Relaxed structures: Ga2Al2P3Sb

In Ga2Al2P3Sb, one Sb atom in 4 was replaced by Se or Te. All runs used one cell of 32 atoms, in which the atoms and the lattice relaxed.

Se substituting for Sb in Ga2Al2P3Sb (Pm), 1 in 4, relaxed in r2SCAN (VASP):
32
Lattice="5.6165 0 -7.9444 -5.6117 -7.8842 0.0035 -5.6117 7.8842 0.0035" pbc="T T T"
Ga -3.035 -1.998 -5.956
Ga 2.576 -1.943 -5.96
Sb -1.396 0 -5.953
Ga 2.576 1.943 -5.96
Ga -3.035 1.998 -5.956
Sb -1.377 -3.979 -5.949
Se -6.997 0 -5.944
Sb -1.377 3.979 -5.949
P -4.184 -5.933 -3.873
P -4.219 -1.954 -3.89
Al -5.565 0 -3.87
P -4.219 1.954 -3.89
P -4.184 5.933 -3.873
Al -5.505 -3.946 -3.793
Al 0.082 0 -3.774
Al -5.505 3.946 -3.793
P -1.402 -3.941 -1.99
Al -8.361 -1.966 -1.971
Al -2.756 -1.966 -1.989
P -7.021 0 -2.03
Al -8.361 1.966 -1.971
Al -2.756 1.966 -1.989
P -1.402 3.941 -1.99
P -1.41 0 -1.946
Ga -5.534 -3.932 -0.15
Ga -5.556 0 -0.179
Ga -5.534 3.932 -0.15
P -4.212 -5.91 -0.076
P -4.194 -1.946 -0.092
Ga 0.094 0 -0.147
P -4.194 1.946 -0.092
P -4.212 5.91 -0.076

Se substituting for Sb in Ga2Al2P3Sb (Pm), 1 in 4, relaxed in PBEsol (VASP):
32
Lattice="5.6079 0 -7.9261 -5.602 -7.8699 0.0042 -5.602 7.8699 0.0042" pbc="T T T"
Sb -1.373 -3.972 -5.936
Ga -3.032 -1.996 -5.943
Ga 2.571 -1.939 -5.949
Se -6.991 0 -5.94
Sb -1.394 0 -5.941
Ga 2.571 1.939 -5.949
Ga -3.032 1.996 -5.943
Sb -1.373 3.972 -5.936
P -4.17 -5.924 -3.868
P -4.208 -1.95 -3.885
Al -5.557 0 -3.865
P -4.208 1.95 -3.885
P -4.17 5.924 -3.868
Al -5.491 -3.941 -3.781
Al 0.082 0 -3.763
Al -5.491 3.941 -3.781
P -1.399 -3.934 -1.981
Al -8.345 -1.963 -1.961
Al -2.751 -1.963 -1.983
P -7.008 0 -2.021
Al -8.345 1.963 -1.961
Al -2.751 1.963 -1.983
P -1.399 3.934 -1.981
P -1.409 0 -1.935
Ga -5.545 0 -0.178
P -4.209 -5.898 -0.072
Ga -5.522 -3.925 -0.15
P -4.191 -1.943 -0.089
Ga 0.093 0 -0.142
P -4.191 1.943 -0.089
Ga -5.522 3.925 -0.15
P -4.209 5.898 -0.072

Te substituting for Sb in Ga2Al2P3Sb (Pm), 1 in 4, relaxed in r2SCAN (VASP):
32
Lattice="5.6064 0 -7.9897 -5.603 -7.9575 0.0024 -5.603 7.9575 0.0024" pbc="T T T"
Sb -1.373 -3.982 -5.986
Ga 2.508 -2.068 -5.998
Ga -3.031 -1.999 -5.994
Te -6.991 0 -5.996
Sb -1.395 0 -5.988
Ga -3.031 1.999 -5.994
Ga 2.508 2.068 -5.998
Sb -1.373 3.982 -5.986
P -4.196 -5.978 -3.883
P -4.195 -1.99 -3.897
P -4.195 1.99 -3.897
P -4.196 5.978 -3.883
Al -5.507 -3.979 -3.811
Al -5.476 0 -3.765
Al 0.084 0 -3.81
Al -5.507 3.979 -3.811
P -1.405 -3.978 -2.001
Al -8.337 -1.987 -1.988
Al -2.738 -1.988 -1.993
P -7.016 0 -2.007
P -1.416 0 -1.992
Al -8.337 1.987 -1.988
Al -2.738 1.988 -1.993
P -1.405 3.978 -2.001
Ga 0.155 0 -0.26
Ga -5.535 -3.977 -0.159
Ga -5.541 0 -0.165
Ga -5.535 3.977 -0.159
P -4.195 -5.955 -0.092
P -4.208 -1.979 -0.108
P -4.208 1.979 -0.108
P -4.195 5.955 -0.092

Te substituting for Sb in Ga2Al2P3Sb (Pm), 1 in 4, relaxed in PBEsol (VASP):
32
Lattice="5.5942 0 -7.966 -5.5923 -7.9428 0.0013 -5.5923 7.9428 0.0013" pbc="T T T"
Sb -1.37 -3.976 -5.971
Ga 2.499 -2.063 -5.983
Ga -3.029 -1.998 -5.982
Sb -1.397 0 -5.972
Te 4.203 0 -5.983
Ga -3.029 1.998 -5.982
Ga 2.499 2.063 -5.983
Sb -1.37 3.976 -5.971
P -4.185 -5.968 -3.876
P -4.182 -1.988 -3.894
P -4.182 1.988 -3.894
P -4.185 5.968 -3.876
Al -5.494 -3.972 -3.8
Al -5.463 0 -3.757
Al 0.082 0 -3.798
Al -5.494 3.972 -3.8
P -1.402 -3.971 -1.99
Al -8.32 -1.984 -1.983
Al -2.733 -1.985 -1.988
P -7.004 0 -1.999
P -1.415 0 -1.979
Al -8.32 1.984 -1.983
Al -2.733 1.985 -1.988
P -1.402 3.971 -1.99
Ga 0.151 0 -0.251
Ga -5.52 -3.968 -0.161
Ga -5.532 0 -0.165
Ga -5.52 3.968 -0.161
P -4.191 -5.943 -0.089
P -4.205 -1.974 -0.107
P -4.205 1.974 -0.107
P -4.191 5.943 -0.089
